Relaxed structures: ZrTiN2

One point defect at a time was put into ZrTiN2: N vacancy; Zr vacancy; N interstitial. The perfect cell has 36 atoms. Its lattice was held, and the atoms relaxed.

ZrTiN2 (P3m1), relaxed in r2SCAN (VASP):
{"group": "P3m1", "cell": {"a": 3.069, "c": 5.305}, "sites": [["N", "1c", "2/3", "1/3", 0.5123], ["N", "1c", "2/3", "1/3", 0.9876], ["Ti", "1a", 0, 0, 0.7501], ["Zr", "1b", "1/3", "2/3", 0.25]]}

ZrTiN2 (P3m1), relaxed in PBE (VASP):
{"group": "P3m1", "cell": {"a": 3.078, "c": 5.31}, "sites": [["N", "1c", "2/3", "1/3", 0.0125], ["N", "1c", "2/3", "1/3", 0.4876], ["Ti", "1a", 0, 0, 0.2499], ["Zr", "1b", "1/3", "2/3", 0.75]]}

A neutral N vacancy in ZrTiN2 (P3m1), 36-atom cell, relaxed in r2SCAN (VASP):
{"group": "R3m", "cell": {"a": 9.208, "c": 15.914}, "sites": [["N", "3a", 0, 0, 0.0558], ["N", "3a", 0, 0, 0.2169], ["N", "3a", 0, 0, 0.3929], ["N", "3a", 0, 0, 0.5525], ["N", "3a", 0, 0, 0.736], ["N", "18c", 0.0001, 0.3346, 0.7264], ["N", "18c", 0.001, 0.3338, 0.218], ["Ti", "9b", 0.104, 0.552, 0.4698], ["Ti", "9b", 0.1096, 0.5548, 0.8046], ["Ti", "9b", 0.1107, 0.5554, 0.1397], ["Zr", "9b", 0.2207, 0.4414, 0.6394], ["Zr", "9b", 0.2219, 0.111, 0.6404], ["Zr", "9b", 0.2219, 0.4439, 0.9712]]}

A neutral N vacancy in ZrTiN2 (P3m1), 36-atom cell, relaxed in PBE (VASP):
{"group": "R3m", "cell": {"a": 9.234, "c": 15.931}, "sites": [["N", "3a", 0, 0, 0.0557], ["N", "3a", 0, 0, 0.2169], ["N", "3a", 0, 0, 0.3929], ["N", "3a", 0, 0, 0.5524], ["N", "3a", 0, 0, 0.736], ["N", "18c", 0.0001, 0.333, 0.5513], ["N", "18c", 0.0012, 0.3334, 0.0597], ["Ti", "9b", 0.1036, 0.5518, 0.4695], ["Ti", "9b", 0.1096, 0.5548, 0.8046], ["Ti", "9b", 0.1106, 0.5553, 0.1396], ["Zr", "9b", 0.2206, 0.4412, 0.6399], ["Zr", "9b", 0.2219, 0.1109, 0.6403], ["Zr", "9b", 0.222, 0.4439, 0.9712]]}

A neutral Zr vacancy in ZrTiN2 (P3m1), 36-atom cell, relaxed in r2SCAN (VASP):
{"group": "R3m", "cell": {"a": 9.208, "c": 15.914}, "sites": [["N", "9b", 0.1028, 0.5514, 0.9514], ["N", "9b", 0.1032, 0.5516, 0.7704], ["N", "9b", 0.107, 0.5535, 0.6132], ["N", "9b", 0.1082, 0.5541, 0.4414], ["N", "9b", 0.1083, 0.5541, 0.1084], ["N", "9b", 0.1099, 0.5549, 0.2821], ["Ti", "9b", 0.2159, 0.108, 0.0294], ["Ti", "9b", 0.216, 0.108, 0.359], ["Ti", "9b", 0.2196, 0.1098, 0.6953], ["Zr", "3a", 0, 0, 0.5276], ["Zr", "3a", 0, 0, 0.8618], ["Zr", "18c", 0.004, 0.3286, 0.1941]]}

A neutral Zr vacancy in ZrTiN2 (P3m1), 36-atom cell, relaxed in PBE (VASP):
{"group": "R3m", "cell": {"a": 9.234, "c": 15.931}, "sites": [["N", "9b", 0.1034, 0.5517, 0.618], ["N", "9b", 0.1039, 0.552, 0.4372], ["N", "9b", 0.1076, 0.5538, 0.2802], ["N", "9b", 0.1088, 0.5544, 0.1079], ["N", "9b", 0.109, 0.5545, 0.7749], ["N", "9b", 0.1101, 0.555, 0.9488], ["Ti", "9b", 0.2172, 0.1086, 0.0254], ["Ti", "9b", 0.2174, 0.1087, 0.6961], ["Ti", "9b", 0.2203, 0.1101, 0.362], ["Zr", "3a", 0, 0, 0.1943], ["Zr", "3a", 0, 0, 0.5286], ["Zr", "18c", 0.0038, 0.3284, 0.8607]]}

A neutral N interstitial in ZrTiN2 (P3m1), 36-atom cell, relaxed in r2SCAN (VASP):
37
Lattice="0 5.316 5.3045 -4.6038 2.658 -5.3045 -4.6038 -2.658 5.3045" pbc="T T T"
N -6.137 1.735 -2.585
N -3.065 1.713 -2.576
N -4.621 4.407 -2.576
Ti -4.596 2.625 -1.334
N -3.047 1.733 -0.077
N -4.594 4.413 -0.077
N -6.12 1.745 -0.032
Zr -4.506 0.781 1.19
Zr -6.148 3.625 1.19
Zr -1.511 0.839 1.343
Zr -3.068 3.508 1.319
Zr -4.6 6.19 1.343
Zr -7.639 0.868 1.36
N -4.556 -0.999 2.708
N -5.806 1.155 2.748
N -3.047 1.732 2.688
N -6.474 2.313 2.748
N -4.595 4.413 2.688
N -1.54 4.389 2.715
N -7.714 4.472 2.708
Ti -4.623 2.61 3.934
Ti -3.049 -0.048 3.971
Ti -1.547 2.636 3.952
Ti -6.138 5.301 3.971
Ti -3.062 5.261 3.952
Ti -6.105 -0.195 4.096
Ti -7.792 2.729 4.096
N -6.159 1.723 5.213
N -3.118 1.739 5.193
N -4.624 4.348 5.193
N -1.527 4.397 5.235
N -4.56 -0.937 5.263
N -7.663 4.437 5.263
Zr -4.616 0.857 6.632
Zr -6.137 3.492 6.632
Zr -3.067 3.508 6.59
Ti -4.593 2.627 9.303

A neutral N interstitial in ZrTiN2 (P3m1), 36-atom cell, relaxed in PBE (VASP):
37
Lattice="0 5.3311 5.3102 -4.6169 2.6655 -5.3102 -4.6169 -2.6655 5.3102" pbc="T T T"
N -6.155 1.74 -2.587
N -3.073 1.717 -2.578
N -4.634 4.421 -2.578
Ti -4.605 2.635 -1.338
N -3.053 1.736 -0.077
N -4.608 4.429 -0.077
N -6.136 1.751 -0.036
Zr -4.521 0.783 1.188
Zr -6.167 3.634 1.188
Zr -1.516 0.842 1.349
Zr -3.078 3.517 1.324
Zr -4.613 6.207 1.349
Zr -7.661 0.871 1.356
N -4.569 -0.999 2.711
N -3.056 1.737 2.692
N -4.609 4.425 2.692
N -1.544 4.402 2.72
N -7.735 4.483 2.711
N -5.823 1.16 2.752
N -6.491 2.318 2.752
Ti -4.636 2.617 3.941
Ti -3.063 -0.047 3.972
Ti -1.552 2.645 3.953
Ti -6.157 5.312 3.972
Ti -3.07 5.274 3.953
Ti -6.121 -0.196 4.1
Ti -7.815 2.738 4.1
N -6.179 1.726 5.223
N -3.125 1.748 5.197
N -4.633 4.36 5.197
N -1.532 4.409 5.242
N -4.576 -0.943 5.269
N -7.689 4.449 5.269
Zr -4.626 0.859 6.641
Zr -6.153 3.504 6.641
Zr -3.075 3.518 6.599
Ti -4.607 2.634 9.311
